CsRb2InBr2Cl2 (P2/m)

CsRb2InBr2Cl2 was derived from CsRb2InBr4 (P2/m) by replacing 50% of the Br by Cl in an ordered pattern.

We optimised the atoms and lattice with plane-wave r2SCAN in our DFT code, keeping the symmetry. For comparison we relaxed it with the hybrid HSE06 (VASP) and PBEsol (our DFT code).

Computing times, on virtual CPUs of a shared AMD EPYC server
Method | k-points | One run
r2SCAN (our DFT code) | 3×5×3 | 57 s on 1 CPU
PBEsol (our DFT code) | 3×5×3 | 32 s on 1 CPU
r2SCAN+rVV10 (our DFT code) | 3×5×3 | 41 s on 1 CPU
SCAN+rVV10 (VASP) | 3×5×3 | not given
DSH (VASP) | 2×3×2 | not given
HSE06 (VASP) | 2×3×2 | not given
One run is the wall time to compute the 8-atom cell from scratch, at fixed geometry with those k-points, plus any analysis of its bands, orbitals and charges, which differs between methods. One run of DSH (VASP) leaves out the run for its permittivity. Semilocal runs correct the energies, forces and stresses of HSE06 (VASP) for a coarse k-mesh, and a single run's time leaves them out.

A machine-learned potential finds that this structure, once disturbed, distorts and gains at least 12 meV per atom. The formation energy's elemental references include the Br2 molecule. The HSE06 k-mesh is coarse, which can put its gap about 0.05 eV off.

Property | r2SCAN | HSE06 | PBEsol
Band gap (eV) | 3.70 | 4.28 | 3.22
Formation energy (eV/atom) | −1.811 | −1.674 | −1.608
Volume per atom (Å³) | 39.83 | 40.71 | 38.12
Bulk modulus (GPa) | n/a | n/a | 16
Harmonic-mean electron mass (m_e) | 0.745 | 0.708 | 0.681
Long-wavelength refractive index | 1.67 | n/a | 1.74

In r2SCAN the gap is indirect; the valence edge is mainly In s, Br p and Cl p; the conduction edge is mainly In p. The hybrid DSH in the program VASP disagrees on the band gap, giving 5.74 eV. Local-orbital LDA in the program SIESTA disagrees on the volume per atom, giving 34.97 Å³.

At 0 K, r2SCAN finds it unstable, with imaginary vibration at the zone centre (down to 41i cm⁻¹).

The crystal is monoclinic (P2/m). Its primitive cell in fractional coordinates:
a, b, c = 8.3, 4.857, 8.338 Å; α, β, γ = 90°, 108.57°, 90°
Cl 0.2572 0 0.7468
Cl 0.7428 0 0.2532
Br 0.2672 0.5 0.256
Br 0.7328 0.5 0.744
Rb 0 0.5 0.5
Rb 0.5 0 0.5
In 0.5 0.5 0
Cs 0 0 0